Relaxed structures: InGa2Sn

Films of InGa2Sn with (101) faces were cut to different thicknesses. Each has the bulk's composition, and bare surfaces. Indices refer to the conventional cell of the ordered crystal (P4/nmm). On the tetragonal axes of the simpler crystal in which Ga and Sn aren't told apart, (101) is of the type {112}. The in-plane lattice was held at the bulk's, and all atoms relaxed.

The (101) surface of InGa2Sn (P4/nmm), 4.1 Å film, relaxed in PBEsol:
8
Lattice="8.8872 0 0 0 4.9141 0 0 0 16.8637" pbc="T T F"
Sn 1.49 2.457 6.571
Ga 3.003 0 7.237
Ga 4.021 2.457 8.038
In 7.868 2.457 8.259
In 5.822 0 8.604
Ga 0.782 0 8.826
Ga 1.8 2.457 9.627
Sn 3.312 0 10.293

The (101) surface of InGa2Sn (P4/nmm), 8.2 Å film, relaxed in PBEsol:
16
Lattice="8.8872 0 0 0 4.9141 0 0 0 20.9566" pbc="T T F"
In 8.331 2.457 7.022
Sn 2.521 2.457 7.379
In 6.64 0 8.021
Ga 3.857 0 8.133
Ga 0.954 0 8.412
Ga 4.278 2.457 9.669
Ga 1.043 2.457 9.825
Sn 7.102 2.457 9.902
Ga 1.037 0 11.131
Sn 3.865 0 11.055
Ga 6.689 0 11.287
Ga 1.126 2.457 12.545
Ga 7.11 2.457 12.823
In 4.327 2.457 12.936
Sn 8.446 0 13.578
In 2.636 0 13.935

The (101) surface of InGa2Sn (P4/nmm), 12.3 Å film, relaxed in PBEsol:
24
Lattice="8.8872 0 0 0 4.9141 0 0 0 25.0495" pbc="T T F"
Sn 1.924 2.457 6.773
In 7.703 2.457 7.544
Ga 3.275 0 7.785
Ga 4.596 2.457 8.156
Ga 0.507 0 8.377
In 6.136 0 9.087
Ga 1.737 2.457 9.621
Sn 3.058 0 10.703
Sn 7.862 2.457 10.657
In 4.825 2.457 11.182
Ga 0.267 0 11.438
Ga 6.437 0 12.428
Ga 1.807 2.457 12.621
Ga 7.977 2.457 13.611
In 3.419 0 13.867
Sn 5.186 2.457 14.346
Sn 0.382 0 14.393
Ga 6.507 0 15.428
In 2.108 2.457 15.962
Ga 7.737 2.457 16.673
Ga 3.648 0 16.894
Ga 4.97 2.457 17.265
In 0.541 0 17.506
Sn 6.32 0 18.277
